Orthorhombic Ni3Cu3In2 from first principles

Ni3Cu3In2 was modelled from Ni3Cu3Sn2 (Pmm2; itself made from Cu3Sn by substitution) by replacing Sn by In.

Method
VASP relaxed the cell in r2SCAN, with PBE PAW potentials (Ni, Cu, In_d), a 500 eV cutoff, Gaussian smearing of 0.1 eV. A copy was also relaxed with the machine-learned potential PET-OMat-S.

Computing times, on virtual CPUs of a shared Intel Xeon server
Method | k-points | One run
r2SCAN (VASP) | 8×7×8 | 3.6 min on 16 CPUs
r2SCAN+rVV10 (VASP) | 8×7×8 | 7.6 min on 12 CPUs
PET-OMat-S | n/a | under 1 s on 1 CPU
One run is the wall time to compute the 8-atom cell from scratch, at fixed geometry with those k-points, plus any analysis of its bands, orbitals and charges, which differs between methods.

The properties listed below are for a state with no moment on Ni. The density of states is a broadened average over interpolated bands, and can be 20% or more from the value at the Fermi level itself.

Structure
data_Ni3Cu3In2
_symmetry_space_group_name_H-M 'Pmm2'
_symmetry_Int_Tables_number 25
_cell_length_a 4.253
_cell_length_b 5.319
_cell_length_c 4.666
_cell_angle_alpha 90
_cell_angle_beta 90
_cell_angle_gamma 90
loop_
_atom_site_label
_atom_site_fract_x
_atom_site_fract_y
_atom_site_fract_z
Ni1 0 0.2506 0.158
Ni2 0 0.5 0.6943
Cu1 0.5 0 0.2903
Cu2 0.5 0.2577 0.8474
In1 0.5 0.5 0.348
In2 0 0 0.6564

Properties
Formation energy (eV/atom): r2SCAN gives −0.045, PET-OMat-S gives −0.039
Volume per atom (Å³): r2SCAN gives 13.19, PET-OMat-S gives 13.58
Bulk modulus (GPa): PET-OMat-S gives 136
Density of states at E_F (states/eV per atom): r2SCAN gives 0.50

It has no band gap in r2SCAN, and the states at the Fermi level are mainly Ni d.

Stability
At 0 K, PET-OMat-S finds no imaginary vibration in a supercell of 64 atoms.